V4SeS7 (P3m1)

V4SeS7 was built from VSe2 (P-3m1) by replacing 87.5% of the Se by S in an ordered pattern.

How was it computed?
We optimised the atoms and lattice with plane-wave rVV10 in our DFT code, keeping the symmetry. We then ran r2SCAN+D3(BJ) (VASP) and the hybrid HSE06+D3(BJ) (our DFT code) on the result.

Computing times, on virtual CPUs of a shared AMD EPYC server
Method | k-points | One run
rVV10 (our DFT code) | 6×6×6 | 1.7 min on 1 CPU
r2SCAN+D3(BJ) (VASP) | 6×6×6 | not given
HSE06+D3(BJ) (our DFT code) | 6×6×6 | 2.4 min on 12 CPUs
HSE06+D3(BJ) (VASP) | 3×3×3 | not given
PBEsol+DMFT (w2dynamics) | 6×6×6 | not given
One run is the wall time to compute the 12-atom cell from scratch, at fixed geometry with those k-points, plus any analysis of its bands, orbitals and charges, which differs between methods. DMFT's k-points and times are for primitive cells, which can have fewer atoms, and one run covers its bands and all the iterations of its loop.

The formation energy's elemental references include the S8 molecule. The density of states is a broadened average over interpolated bands, and can be 20% or more from the value at the Fermi level itself. Bulk V4SeS7 was computed with parallel spins. At its relaxed geometry under rVV10, the lower of two antiparallel starts ends within 15 meV per magnetic atom, so the true order is left open. The geometry comes from the rVV10 functional, which tends to make lattice constants too large, by up to about 3%.

Where are the atoms?
The crystal is trigonal (P3m1). Its primitive cell in POSCAR format:
V4SeS7
1.0
0 0 5.8785
6.5265 0 0
-3.2633 5.6521 0
V S Se
4 7 1
Direct
0.0039 0.0041 0.0081
0.0039 0.0041 0.4959
0.0035 0.5 0
0.0039 0.4919 0.4959
0.2552 0.1667 0.3333
0.2467 0.1659 0.8329
0.2467 0.6671 0.3341
0.2467 0.6671 0.8329
0.7541 0.3335 0.1665
0.7541 0.3335 0.6671
0.7541 0.8329 0.1665
0.7272 0.8333 0.6667

What does the calculation predict?
Property | rVV10 | r2SCAN+D3(BJ) | HSE06+D3(BJ)
Formation energy (eV/atom) | −0.941 | n/a | n/a
Spin moment per atom (μB) | 0.20 | 0.33 | 0.33
Volume per atom (Å³) | 18.07 | n/a | n/a
Density of states within 0.4 eV of E_F (states/eV per atom) | 0.64 | 0.58 | n/a

It has no band gap in rVV10, and the states at the Fermi level are mainly V d. Dynamical mean-field theory (PBEsol+DMFT in w2dynamics; U = 4.9 eV and J = 0.64 eV on V d; a static U of 3 eV on S p and 3 eV on Se p) describes the paramagnet at 600 K. Such results depend on U and J, and some true Mott insulators stay metals. The paramagnet is a Fermi liquid. It has a mass enhancement of 1.5 and no large unscreened d moment.